Relaxed structures: BS

In BS, every B atom was replaced by Al, Ga or In. Each began in the structure of BS, and the atoms and the lattice relaxed within its symmetry.

BS (P-3m1), relaxed in HSE06+D3 (VASP):
{"group": "P-3m1", "cell": {"a": 3.027, "c": 7.035}, "sites": [["B", "2c", 0, 0, 0.1208], ["S", "2d", "1/3", "2/3", 0.2383]]}

BS (P-3m1), relaxed in PBEsol+D3 (GPAW):
{"group": "P-3m1", "cell": {"a": 3.026, "c": 6.759}, "sites": [["B", "2c", 0, 0, 0.1255], ["S", "2d", "1/3", "2/3", 0.7506]]}

BS (P-3m1), relaxed in LDA (SIESTA):
{"group": "P-3m1", "cell": {"a": 3.028, "c": 6.852}, "sites": [["B", "2c", 0, 0, 0.1249], ["S", "2d", "1/3", "2/3", 0.2482]]}

AlS (P-3m1), relaxed in HSE06+D3 (VASP):
{"group": "P-3m1", "cell": {"a": 3.558, "c": 8.098}, "sites": [["Al", "2c", 0, 0, 0.1592], ["S", "2d", "1/3", "2/3", 0.2883]]}

AlS (P-3m1), relaxed in rev-vdW-DF2 (VASP):
{"group": "P-3m1", "cell": {"a": 3.582, "c": 7.874}, "sites": [["Al", "2c", 0, 0, 0.1641], ["S", "2d", "1/3", "2/3", 0.2993]]}

AlS (P-3m1), relaxed in r2SCAN+D3(BJ) (VASP):
{"group": "P-3m1", "cell": {"a": 3.564, "c": 7.915}, "sites": [["Al", "2c", 0, 0, 0.1627], ["S", "2d", "1/3", "2/3", 0.7057]]}

GaS (P-3m1), relaxed in HSE06+D3 (VASP):
{"group": "P-3m1", "cell": {"a": 3.587, "c": 7.833}, "sites": [["Ga", "2c", 0, 0, 0.1563], ["S", "2d", "1/3", "2/3", 0.2918]]}

GaS (P-3m1), relaxed in rev-vdW-DF2 (VASP):
{"group": "P-3m1", "cell": {"a": 3.617, "c": 7.704}, "sites": [["Ga", "2c", 0, 0, 0.1589], ["S", "2d", "1/3", "2/3", 0.2996]]}

GaS (P-3m1), relaxed in r2SCAN+D3(BJ) (VASP):
{"group": "P-3m1", "cell": {"a": 3.588, "c": 7.751}, "sites": [["Ga", "2c", 0, 0, 0.1568], ["S", "2d", "1/3", "2/3", 0.2943]]}

InS (P-3m1), relaxed in HSE06+D3 (VASP):
{"group": "P-3m1", "cell": {"a": 3.879, "c": 8.255}, "sites": [["In", "2c", 0, 0, 0.1691], ["S", "2d", "1/3", "2/3", 0.3084]]}

InS (P-3m1), relaxed in rev-vdW-DF2 (VASP):
{"group": "P-3m1", "cell": {"a": 3.904, "c": 8.018}, "sites": [["In", "2c", 0, 0, 0.1749], ["S", "2d", "1/3", "2/3", 0.3226]]}

InS (P-3m1), relaxed in r2SCAN+D3(BJ) (VASP):
{"group": "P-3m1", "cell": {"a": 3.874, "c": 8.108}, "sites": [["In", "2c", 0, 0, 0.172], ["S", "2d", "1/3", "2/3", 0.6842]]}

InS (P-3m1), relaxed in PBEsol+D3 (GPAW):
{"group": "P-3m1", "cell": {"a": 3.844, "c": 7.732}, "sites": [["In", "2c", 0, 0, 0.178], ["S", "2d", "1/3", "2/3", 0.3294]]}

InS (P-3m1), relaxed in LDA (SIESTA):
{"group": "P-3m1", "cell": {"a": 3.86, "c": 7.733}, "sites": [["In", "2c", 0, 0, 0.178], ["S", "2d", "1/3", "2/3", 0.6688]]}
